Relaxed structures: CaIn2

In CaIn2, every In atom was replaced by Ga, Cd or Pb. Each began in the structure of CaIn2, and the atoms and the lattice relaxed within its symmetry.

CaIn2 (P63/mmc), relaxed in optB88-vdW (CP2K):
{"group": "P6_3/mmc", "cell": {"a": 4.958, "c": 7.825}, "sites": [["Ca", "2b", 0, 0, 0.25], ["In", "4f", "1/3", "2/3", 0.5492]]}

CaGa2 (P63/mmc), relaxed in PBEsol (our DFT code):
{"group": "P6_3/mmc", "cell": {"a": 4.43, "c": 7.205}, "sites": [["Ca", "2b", 0, 0, 0.25], ["Ga", "4f", "1/3", "2/3", 0.5431]]}

CaCd2 (P6/mmm), unstable to distortion according to a learned potential, relaxed in PBEsol (our DFT code):
{"group": "P6/mmm", "cell": {"a": 4.917, "c": 3.563}, "sites": [["Ca", "1b", 0, 0, 0.5], ["Cd", "2c", "1/3", "2/3", 0]]}

CaCd2 (P6/mmm), unstable to distortion according to a learned potential, relaxed in optB88-vdW (CP2K):
{"group": "P6/mmm", "cell": {"a": 5.006, "c": 3.654}, "sites": [["Ca", "1b", 0, 0, 0.5], ["Cd", "2c", "1/3", "2/3", 0]]}

CaPb2 (P63/mmc), unstable to distortion according to a learned potential, relaxed in optB88-vdW (CP2K):
{"group": "P6_3/mmc", "cell": {"a": 5.594, "c": 7.514}, "sites": [["Ca", "2b", 0, 0, 0.25], ["Pb", "4f", "1/3", "2/3", 0.5279]]}

CaPb2 (P63/mmc), held on the lattice of CaIn2, relaxed in PBEsol (our DFT code):
{"group": "P6_3/mmc", "cell": {"a": 4.872, "c": 7.632}, "sites": [["Ca", "2b", 0, 0, 0.25], ["Pb", "4f", "1/3", "2/3", 0.542]]}

CaPb2 (P63/mmc), held on the lattice of CaIn2, relaxed in optB88-vdW (CP2K):
{"group": "P6_3/mmc", "cell": {"a": 4.958, "c": 7.824}, "sites": [["Ca", "2b", 0, 0, 0.25], ["Pb", "4f", "1/3", "2/3", 0.5434]]}
